Relaxed structures: TaWMoRu

In TaWMoRu, every Mo atom was replaced by Ti or Nb. Each began in the structure of TaWMoRu, and the atoms and the lattice relaxed within its symmetry.

TaWMoRu (F-43m), relaxed in LDA (GPAW):
{"group": "F-43m", "cell": {"a": 6.227}, "sites": [["Mo", "4b", 0, 0, 0.5], ["Ru", "4a", 0, 0, 0], ["Ta", "4c", 0.25, 0.25, 0.25], ["W", "4d", 0.25, 0.25, 0.75]]}

TaWMoRu (F-43m), relaxed in r2SCAN (VASP):
{"group": "F-43m", "cell": {"a": 6.303}, "sites": [["Mo", "4b", 0, 0, 0.5], ["Ru", "4a", 0, 0, 0], ["Ta", "4c", 0.25, 0.25, 0.25], ["W", "4d", 0.25, 0.25, 0.75]]}

TaWMoRu (F-43m), relaxed in AM05 (SIESTA):
{"group": "F-43m", "cell": {"a": 6.273}, "sites": [["Mo", "4b", 0, 0, 0.5], ["Ru", "4a", 0, 0, 0], ["Ta", "4c", 0.25, 0.25, 0.25], ["W", "4d", 0.25, 0.25, 0.75]]}

TaWTiRu (F-43m), relaxed in LDA (GPAW):
{"group": "F-43m", "cell": {"a": 6.201}, "sites": [["Ru", "4a", 0, 0, 0], ["Ta", "4c", 0.25, 0.25, 0.25], ["Ti", "4b", 0, 0, 0.5], ["W", "4d", 0.25, 0.25, 0.75]]}

TaWTiRu (F-43m), relaxed in AM05 (SIESTA):
{"group": "F-43m", "cell": {"a": 6.257}, "sites": [["Ru", "4a", 0, 0, 0], ["Ta", "4c", 0.25, 0.25, 0.25], ["Ti", "4b", 0, 0, 0.5], ["W", "4d", 0.25, 0.25, 0.75]]}

TaWNbRu (F-43m), relaxed in PBEsol (VASP):
{"group": "F-43m", "cell": {"a": 6.328}, "sites": [["Nb", "4b", 0, 0, 0.5], ["Ru", "4a", 0, 0, 0], ["Ta", "4c", 0.25, 0.25, 0.25], ["W", "4d", 0.25, 0.25, 0.75]]}

TaWNbRu (F-43m), relaxed in LDA (GPAW):
{"group": "F-43m", "cell": {"a": 6.278}, "sites": [["Nb", "4b", 0, 0, 0.5], ["Ru", "4a", 0, 0, 0], ["Ta", "4c", 0.25, 0.25, 0.25], ["W", "4d", 0.25, 0.25, 0.75]]}

TaWNbRu (F-43m), relaxed in r2SCAN (VASP):
{"group": "F-43m", "cell": {"a": 6.37}, "sites": [["Nb", "4b", 0, 0, 0.5], ["Ru", "4a", 0, 0, 0], ["Ta", "4c", 0.25, 0.25, 0.25], ["W", "4d", 0.25, 0.25, 0.75]]}

TaWNbRu (F-43m), relaxed in AM05 (SIESTA):
{"group": "F-43m", "cell": {"a": 6.329}, "sites": [["Nb", "4b", 0, 0, 0.5], ["Ru", "4a", 0, 0, 0], ["Ta", "4c", 0.25, 0.25, 0.25], ["W", "4d", 0.25, 0.25, 0.75]]}

TaWTiRu (F-43m), held on the lattice of TaWMoRu, relaxed in PBEsol (VASP):
{"group": "F-43m", "cell": {"a": 6.274}, "sites": [["Ru", "4a", 0, 0, 0], ["Ta", "4c", 0.25, 0.25, 0.25], ["Ti", "4b", 0, 0, 0.5], ["W", "4d", 0.25, 0.25, 0.75]]}

TaWTiRu (F-43m), held on the lattice of TaWMoRu, relaxed in LDA (GPAW):
{"group": "F-43m", "cell": {"a": 6.226}, "sites": [["Ru", "4a", 0, 0, 0], ["Ta", "4c", 0.25, 0.25, 0.25], ["Ti", "4b", 0, 0, 0.5], ["W", "4d", 0.25, 0.25, 0.75]]}

TaWTiRu (F-43m), held on the lattice of TaWMoRu, relaxed in AM05 (SIESTA):
{"group": "F-43m", "cell": {"a": 6.273}, "sites": [["Ru", "4a", 0, 0, 0], ["Ta", "4c", 0.25, 0.25, 0.25], ["Ti", "4b", 0, 0, 0.5], ["W", "4d", 0.25, 0.25, 0.75]]}
